Crystal record: TiRuIrGa (F-43m)

The starting structure is a calculated one from the Open Quantum Materials Database.

Method
The geometry is from r2SCAN (VASP, 500 eV cutoff) under symmetry constraints. Single-point runs followed with the hybrid HSE06 (VASP). Values from PBEsol (Quantum ESPRESSO) follow a separate relaxation.

Computing times, on virtual CPUs of a shared AMD EPYC server
Method | k-points | One run
r2SCAN (VASP) | 11×11×11 | not given
PBEsol (Quantum ESPRESSO) | 11×11×11 | 2.4 min on 2 CPUs
rSCAN (GPAW) | 11×11×11 | not given
TM (VASP) | 11×11×11 | not given
HSE06 (VASP) | 10×10×10 | not given
PBEsol+DMFT (w2dynamics) | 18×18×18 | not given
One run is the wall time to compute the 4-atom cell from scratch, at fixed geometry with those k-points, plus any analysis of its bands, orbitals and charges, which differs between methods. HSE06 (VASP) takes its exact exchange from every second k-point along each axis. DMFT's k-points and times are for primitive cells, which can have fewer atoms, and one run covers its bands and all the iterations of its loop.

Spin-orbit coupling is left out of the properties listed below, though the crystal holds Ir. The thermal expansion is from quasi-harmonic theory to first order, for the perfect crystal. Against 74 measured crystals, r2SCAN's mean coefficient was typically 10% off, and one time in ten 30% or more. PBEsol's was no worse, at 9% and 21%. The phonons were computed in supercells, with k-meshes of their own and a smearing of 0.3 eV. r2SCAN finds a gap in TiRuIrGa, but PBEsol had decided which cells count as metals. The learned potential's expansion is only a rough guide: typically 10% off PBEsol's, and at times a third or more. A metal's electrons add a small part, which the learned potential leaves out.

Structure
The crystal is cubic (F-43m). Its primitive cell in POSCAR format:
TiRuIrGa
1.0
0 3.0398 3.0398
3.0398 0 3.0398
3.0398 3.0398 0
Ti Ga Ru Ir
1 1 1 1
Direct
0 0 0
0.5 0.5 0.5
0.75 0.75 0.75
0.25 0.25 0.25

Properties
Method | Band gap (eV) | Formation energy (eV/atom) | Volume per atom (Å³) | Mean linear thermal expansion coefficient at 300 K (10⁻⁶/K)
r2SCAN | 0.06 | −0.897 | 14.04 | 6.93
HSE06 | 0.56 | n/a | n/a | n/a
PBEsol | 0.00 | −0.792 | 13.80 | 7.05

Dynamical mean-field theory (PBEsol+DMFT in w2dynamics; U = 4.7 eV and J = 0.62 eV on Ru d; U = 3.7 eV and J = 0.57 eV on Ti d) describes the paramagnet at 600 K. Such results depend on U and J. The paramagnet is a semimetal, or has a gap too narrow to survive at this temperature. It has no large unscreened d moment.

Stability
At 0 K, r2SCAN finds no imaginary vibration at the zone centre.